Relaxed structures: HfO2

In HfO2, every Hf atom was replaced by Ti, Zr or Sn. Each began in the structure of HfO2, and the atoms and the lattice relaxed within its symmetry.

TiO2 (P42/nmc), held on the lattice of HfO2, relaxed in PBEsol (VASP):
{"group": "P4_2/nmc", "origin": 2, "cell": {"a": 3.552, "c": 5.131}, "sites": [["O", "4d", 0.25, 0.25, 0.4043], ["Ti", "2b", 0.25, 0.75, 0.75]]}
